Crystal record: C10H10I2CdN6O2 (P-1)

This crystal was modelled from C10H10Cl2HgN6O2 (P-1) by replacing Hg by Cd, then replacing Cl by I.

How was it computed?
Our DFT code relaxed the cell in rVV10, with our DFT code's soft PAW datasets, plane waves to 420 eV, Gaussian smearing of 0.02 eV. That geometry also served for G0W0@r2SCAN (VASP).

Computing times, on virtual CPUs of a shared AMD EPYC server
Method | k-points | One run
rVV10 (our DFT code) | 6×3×2 | 80 s on 1 CPU
r2SCAN+D3(BJ) (VASP) | 6×3×2 | not given
DD-r2SCANH (VASP) | 3×2×1 | not given
HSE06+D3(BJ) (our DFT code) | 5×3×2 | 2.2 min on 2 CPUs
G0W0@r2SCAN (VASP) | 4×2×1 | not given
G0W0+BSE (VASP) | 6×4×2 | not given
One run is the wall time to compute the 31-atom cell from scratch, at fixed geometry with those k-points, plus any analysis of its bands, orbitals and charges, which differs between methods. One run of DD-r2SCANH (VASP) leaves out the run for its permittivity. Semilocal runs correct the energies, forces and stresses of HSE06+D3(BJ) (our DFT code) for a coarse k-mesh, and a single run's time leaves them out. The time of a method with +BSE in its name includes its semilocal bands and screening, but not the run whose gap it borrows.

The G0W0@r2SCAN gap is rough, as its basis and k-mesh aren't fully converged. Spin-orbit coupling is left out of the properties listed below, though the crystal holds I. The formation energy's elemental references include diamond-cubic C and the I2 molecule.

Where are the atoms?
The crystal is triclinic, P-1 (No. 2), with a = 4.133 Å, b = 6.791 Å, c = 14.158 Å, α = 80.6°, β = 89.8°, γ = 80.6°. Its sites are H 2i (0.316, 0.363, 0.3013), 2i (0.302, 0.545, 0.1314), 2i (0.706, 0.005, 0.2234), 2i (0.112, 0.170, 0.4498), 2i (0.331, 0.360, 0.4804); C 2i (0.403, 0.508, 0.2848), 2i (0.397, 0.607, 0.1898), 2i (0.383, 0.138, 0.7601), 2i (0.373, 0.239, 0.6655), 2i (0.222, 0.144, 0.5911); N 2i (0.517, 0.583, 0.3579), 2i (0.504, 0.786, 0.1673), 2i (0.221, 0.235, 0.4997); O 2i (0.900, 0.013, 0.3814); I 2i (0.922, 0.250, 0.0725); Cd 1d (1/2, 0, 0).

What is known of its stability?
At 0 K, rVV10 finds no imaginary vibration at the zone centre.

What does the calculation predict?
Band gap (eV): rVV10 gives 1.61, G0W0@r2SCAN gives 4.23
Formation energy (eV/atom): rVV10 gives −0.283
Volume per atom (Å³): rVV10 gives 12.47
Bulk modulus (GPa): rVV10 gives 15

In rVV10 the gap is nearly direct; the valence edge is mainly I p; the conduction edge is mainly C p and N p. The machine-learned potential SevenNet-0+D3(BJ) has no result, as it relaxes the parent to another structure. Excitons were added by the Bethe-Salpeter equation (G0W0+BSE, in VASP), on r2SCAN bands moved rigidly to the gap of G0W0@r2SCAN. In tests, such excitons' binding energies lay 10 to 90% above those of published calculations. The ions are held still. In a polar crystal their screening weakens the real binding, at times severalfold if it is well under 1 eV. The equation's k-mesh and limited bands can put its refractive index 5% off, or 10% near the absorption edge. Too narrow a borrowed gap puts the excitons too low by as much, and an index too high. In G0W0+BSE, the lowest direct exciton's binding energy is 1.26 eV and the mean refractive index at 589 nm is 1.87. The binding energy counts from the smallest direct gap, and that exciton is dark or weak.